Hexagonal LiTaNCl from first principles

This crystal was built from LiNbNCl (P-6m2; itself made from NaNbO2 by substitution) by replacing Nb by Ta.

How was it computed?
PBEsol: plane-wave DFT (our DFT code), gave the structure
PET-MAD-S 1.6: machine-learned potential, relaxed for itself
AM05: plane-wave DFT (VASP), relaxed for itself

Computing times, on virtual CPUs of a shared Intel Xeon (Granite Rapids) server
Method | k-points | One run
PBEsol (our DFT code) | 13×13×3 | 38 s on 1 CPU
AM05 (VASP) | 13×13×3 | not given
r2SCAN+rVV10 (VASP) | 13×13×3 | not given
PET-MAD-S 1.6 | n/a | under 1 s on 1 CPU
One run is the wall time to compute the 8-atom cell from scratch, at fixed geometry with those k-points, plus any analysis of its bands, orbitals and charges, which differs between methods.

The density of states is a broadened average over interpolated bands, and can be 20% or more from the value at the Fermi level itself. The orbitals' densities at the program's own Fermi level add up to more than the PBEsol density of states. Two such values in three are over 10% too low, and some by half. The k-mesh alone can make changes of about 3% in the density of states, so its trend here is hardly resolved.

Where are the atoms?
data_LiTaNCl
_symmetry_space_group_name_H-M 'P-6m2'
_symmetry_Int_Tables_number 187
_cell_length_a 3.044
_cell_length_b 3.044
_cell_length_c 13.218
_cell_angle_alpha 90
_cell_angle_beta 90
_cell_angle_gamma 120
loop_
_atom_site_label
_atom_site_fract_x
_atom_site_fract_y
_atom_site_fract_z
Li1 0.3333 0.6667 0.3326
N1 0 0 0.4043
Cl1 0.6667 0.3333 0.1398
Ta1 0.6667 0.3333 0.5
Ta2 0 0 0

What does the calculation predict?
Method | Formation energy (eV/atom) | Volume per atom (Å³) | Bulk modulus (GPa) | Density of states within 0.4 eV of E_F (states/eV per atom)
PBEsol | −0.921 | 13.26 | n/a | 0.41
PET-MAD-S 1.6 | −0.999 | 13.18 | 76 | n/a
AM05 | n/a | 13.65 | n/a | 0.40

It has no band gap in PBEsol, and the states at the Fermi level are mainly Ta d.

What is known of its stability?
At 0 K, PET-MAD-S 1.6 finds a vibration that is very soft or unstable.